Relaxed structures: SnO2

Films of SnO2 with (100) faces were cut to different thicknesses. Each has the bulk's composition, and bare surfaces. The in-plane lattice was held at the bulk's, and all atoms relaxed.

The (100) surface of SnO2 (P42/mnm), 9.6 Å film, relaxed in PBE (GPAW):
12
Lattice="4.8164 0 0 0 3.2298 0 0 0 22.0882" pbc="T T F"
O 3.134 0 6.352
Sn 2.534 1.615 7.409
O 1.402 0 8.266
O 3.895 1.615 8.943
Sn 0.064 0 9.839
O 1.013 1.615 10.753
O 3.421 0 11.335
Sn 2.472 1.615 12.249
O 1.486 0 13.145
O 3.81 1.615 13.823
Sn 0.126 0 14.679
O 0.725 1.615 15.736

The (100) surface of SnO2 (P42/mnm), 12.0 Å film, relaxed in PBE (GPAW):
15
Lattice="4.8164 0 0 0 3.2298 0 0 0 24.4964" pbc="T T F"
O 3.068 0 6.349
Sn 2.471 1.615 7.407
O 1.342 0 8.267
O 3.835 1.615 8.938
Sn 0 0 9.838
O 0.945 1.615 10.756
O 3.351 0 11.326
Sn 2.408 1.615 12.248
O 1.466 0 13.17
O 3.871 1.615 13.741
Sn 0 0 14.659
O 0.981 1.615 15.559
O 3.475 0 16.229
Sn 2.345 1.615 17.089
O 1.748 0 18.147
